Relaxed structures: Ti

A uniaxial stress strained pure Ti along [110]. Positive strain is tensile. The atoms and the rest of the lattice relaxed, so that the only stress is the imposed one.

Ti (Fm-3m), -0.8% uniaxial strain along [110], relaxed in PBEsol (GPAW):
{"group": "Immm", "cell": {"a": 2.844, "b": 2.865, "c": 4.08}, "sites": [["Ti", "2a", 0, 0, 0]]}

Ti (Fm-3m), +0.8% uniaxial strain along [110], relaxed in PBEsol (GPAW):
{"group": "Immm", "cell": {"a": 2.867, "b": 2.89, "c": 4.032}, "sites": [["Ti", "2a", 0, 0, 0]]}

Ti (Fm-3m), +1.6% uniaxial strain along [110], relaxed in PBEsol (GPAW):
{"group": "Immm", "cell": {"a": 2.867, "b": 2.913, "c": 4.01}, "sites": [["Ti", "2a", 0, 0, 0]]}

Ti (Fm-3m), +1.6% uniaxial strain along [110], other dimensions held, relaxed in PBEsol (GPAW):
{"group": "Immm", "cell": {"a": 2.867, "b": 2.913, "c": 4.054}, "sites": [["Ti", "2a", 0, 0, 0]]}
